Relaxed structures: HfSiO4

Shear strain was applied to HfSiO4 between [110] and [001]. The strain is the decrease of the right angle between them, in hundredths of a radian. Only the atoms relaxed in the strained cells.

HfSiO4 (I41/amd), +1.5% shear strain between [110] and [001], relaxed in r2SCAN (VASP):
{"group": "C2/c", "cell": {"a": 5.966, "b": 9.271, "c": 5.475, "beta": 122.15}, "sites": [["Hf", "4e", 0, 0.3749, 0.75], ["O", "8f", 0.0876, 0.2173, 0.0638], ["O", "8f", 0.2273, 0.4679, 0.5658], ["Si", "4e", 0, 0.124, 0.25]]}

HfSiO4 (I41/amd), +3% shear strain between [110] and [001], relaxed in r2SCAN (VASP):
{"group": "C2/c", "cell": {"a": 5.966, "b": 9.271, "c": 5.437, "beta": 121.54}, "sites": [["Hf", "4e", 0, 0.3747, 0.75], ["O", "8f", 0.0871, 0.217, 0.0627], ["O", "8f", 0.2278, 0.4681, 0.5667], ["Si", "4e", 0, 0.123, 0.25]]}

HfSiO4 (I41/amd), +4.5% shear strain between [110] and [001], relaxed in r2SCAN (VASP):
{"group": "C2/c", "cell": {"a": 5.967, "b": 9.271, "c": 5.4, "beta": 120.92}, "sites": [["Hf", "4e", 0, 0.3746, 0.75], ["O", "8f", 0.0866, 0.2167, 0.0616], ["O", "8f", 0.2284, 0.4684, 0.5676], ["Si", "4e", 0, 0.1221, 0.25]]}
